Relaxed structures: Ti2IrCo2PtAl2

One point defect at a time was put into Ti2IrCo2PtAl2: Ti-on-Al antisite; Co-on-Al antisite; Ir vacancy. The perfect cell has 32 atoms. Its lattice was held, and the atoms relaxed.

Ti2IrCo2PtAl2 (P-4m2), spin-polarized, relaxed in PBEsol:
{"group": "P-4m2", "cell": {"a": 4.218, "c": 6.026}, "sites": [["Al", "2g", 0, 0.5, 0.7509], ["Co", "1a", 0, 0, 0], ["Co", "1c", 0.5, 0.5, 0.5], ["Ir", "1b", 0.5, 0.5, 0], ["Pt", "1d", 0, 0, 0.5], ["Ti", "2g", 0, 0.5, 0.2446]]}

A neutral Ti-on-Al antisite in Ti2IrCo2PtAl2 (P-4m2), 32-atom cell, spin-polarized, relaxed in PBEsol:
32
Lattice="0 8.4353 0 -8.4353 0 0 4.2177 4.2177 6.0261" pbc="T T T"
Ir -6.327 2.109 0.003
Ir -2.109 2.109 0.003
Co 0 4.221 0.005
Co 0 8.432 0.005
Ti -4.218 2.109 1.466
Ti 0 2.109 1.46
Al -6.332 4.218 1.502
Al -2.103 4.218 1.502
Ti -4.218 6.326 1.516
Ti 0 6.326 1.471
Al -6.332 8.435 1.502
Al -2.103 8.435 1.502
Pt -4.218 4.198 2.998
Pt 0 4.222 3.021
Co -2.094 6.326 3.002
Co 2.094 6.326 3.002
Pt 0 8.431 3.021
Pt -4.218 8.455 2.998
Co -2.078 10.544 3.037
Co 2.078 10.544 3.037
Ti -2.133 4.239 4.549
Ti 2.133 4.239 4.549
Al -4.218 6.326 4.514
Al 0 6.326 4.529
Ti -2.133 8.414 4.549
Ti 2.133 8.414 4.549
Al -4.218 10.544 4.528
Ti 0 10.544 4.545
Co 0 8.464 6.012
Ir -2.09 10.544 6.014
Ir 2.09 10.544 6.014
Co 0 12.624 6.012

A neutral Ti-on-Al antisite in Ti2IrCo2PtAl2 (P-4m2), 32-atom cell, spin-polarized, relaxed in r2SCAN (doubtful):
32
Lattice="0 8.526 0 -8.526 0 0 4.263 4.263 6.0351" pbc="T T T"
Ir -6.393 2.132 0.002
Ir -2.133 2.132 0.002
Co 0 4.276 0.011
Co 0 8.513 0.011
Ti -4.263 2.132 1.474
Ti 0 2.132 1.451
Al -6.396 4.263 1.5
Al -2.13 4.263 1.5
Ti -4.263 6.395 1.524
Ti 0 6.395 1.472
Al -6.396 8.526 1.5
Al -2.13 8.526 1.5
Pt 0 4.246 3.032
Pt -4.263 4.256 3.012
Co -2.109 6.395 3.003
Co 2.109 6.395 3.003
Pt -4.263 8.533 3.012
Pt 0 8.543 3.032
Co -2.115 10.658 3.024
Co 2.115 10.658 3.024
Al -4.263 6.395 4.532
Al 0 6.395 4.536
Al -4.263 10.658 4.537
Ti -2.158 4.288 4.559
Ti 2.158 4.288 4.559
Ti -2.158 8.501 4.559
Ti 2.158 8.501 4.559
Ti 0 10.658 4.558
Co 0 4.256 6.025
Co 0 8.533 6.025
Ir -2.097 10.658 6.012
Ir 2.097 10.658 6.012

A neutral Co-on-Al antisite in Ti2IrCo2PtAl2 (P-4m2), 32-atom cell, spin-polarized, relaxed in PBEsol:
32
Lattice="0 8.4353 0 -8.4353 0 0 4.2177 4.2177 6.0261" pbc="T T T"
Ir -6.314 6.326 0.03
Ir -2.122 6.326 0.03
Co -4.218 4.228 0.093
Co -4.218 8.425 0.093
Ti 0 6.326 1.435
Ti -4.218 2.109 1.491
Ti 0 2.109 1.487
Al -6.317 4.213 1.499
Al -2.118 4.213 1.499
Ti -4.218 6.326 1.485
Al -6.317 8.44 1.499
Al -2.118 8.44 1.499
Pt 0 4.268 2.907
Pt 0 8.385 2.907
Co -2.079 2.109 3.009
Co 2.079 2.109 3.009
Co -2.118 6.326 3.038
Co 2.118 6.326 3.038
Pt -4.218 4.21 3.052
Pt -4.218 8.443 3.052
Ti -2.014 4.165 4.548
Ti 2.014 4.165 4.548
Al -4.218 6.326 4.533
Al 0 6.326 4.518
Ti -2.014 8.488 4.548
Ti 2.014 8.488 4.548
Al -4.218 10.544 4.538
Co 0 10.544 4.504
Co -4.218 4.231 5.972
Ir -2.091 6.326 6.018
Ir 2.091 6.326 6.018
Co -4.218 8.422 5.972

A neutral Co-on-Al antisite in Ti2IrCo2PtAl2 (P-4m2), 32-atom cell, spin-polarized, relaxed in r2SCAN (doubtful):
32
Lattice="0 8.526 0 -8.526 0 0 4.263 4.263 6.0351" pbc="T T T"
Ir -6.392 2.132 0.005
Ir -2.134 2.132 0.005
Ir -6.413 6.395 0.014
Ir -2.113 6.395 0.014
Ti -4.263 2.132 1.477
Ti 0 2.132 1.508
Al -6.391 4.261 1.499
Al -2.135 4.261 1.499
Ti -4.263 6.395 1.452
Ti 0 6.395 1.469
Al -6.391 8.528 1.499
Al -2.135 8.528 1.499
Pt -4.263 4.262 3.021
Pt 0 4.298 2.994
Co -6.387 6.395 3.021
Co -2.139 6.395 3.021
Pt -4.263 8.527 3.021
Pt 0 8.491 2.994
Co -2.109 10.658 3.033
Co 2.109 10.658 3.033
Al -4.263 6.395 4.537
Al 0 6.395 4.542
Al -4.263 10.658 4.534
Co 0 10.658 4.533
Ti -2.108 4.247 4.558
Ti 2.108 4.247 4.558
Ti -2.108 8.542 4.558
Ti 2.108 8.542 4.558
Co -4.263 4.273 6.027
Co -4.263 8.516 6.027
Co 0 8.538 6.027
Co 0 12.777 6.027

A neutral Ir vacancy in Ti2IrCo2PtAl2 (P-4m2), 32-atom cell, spin-polarized, relaxed in PBEsol:
{"group": "I-4m2", "cell": {"a": 8.435, "c": 12.052}, "sites": [["Al", "8i", 0, 0.2475, 0.3753], ["Al", "8i", 0, 0.2558, 0.8724], ["Co", "2a", 0, 0, 0], ["Co", "2b", 0, 0, 0.5], ["Co", "4f", 0, 0.5, 0.0023], ["Co", "8h", 0.2471, 0.2529, 0.25], ["Ir", "2c", 0, 0.5, 0.25], ["Ir", "4e", 0, 0, 0.2498], ["Pt", "8g", 0.2483, 0.2483, 0.5], ["Ti", "8i", 0, 0.2502, 0.1269], ["Ti", "8i", 0, 0.2646, 0.6356]]}

A neutral Ir vacancy in Ti2IrCo2PtAl2 (P-4m2), 32-atom cell, spin-polarized, relaxed in r2SCAN (doubtful):
{"group": "I-4m2", "cell": {"a": 8.526, "c": 12.07}, "sites": [["Al", "8i", 0, 0.2474, 0.3752], ["Al", "8i", 0, 0.2541, 0.8729], ["Co", "2a", 0, 0, 0], ["Co", "2b", 0, 0, 0.5], ["Co", "4f", 0, 0.5, 0.0024], ["Co", "8h", 0.2477, 0.2523, 0.25], ["Ir", "2c", 0, 0.5, 0.25], ["Ir", "4e", 0, 0, 0.2502], ["Pt", "8g", 0.2488, 0.2488, 0.5], ["Ti", "8i", 0, 0.2497, 0.1275], ["Ti", "8i", 0, 0.2647, 0.6354]]}
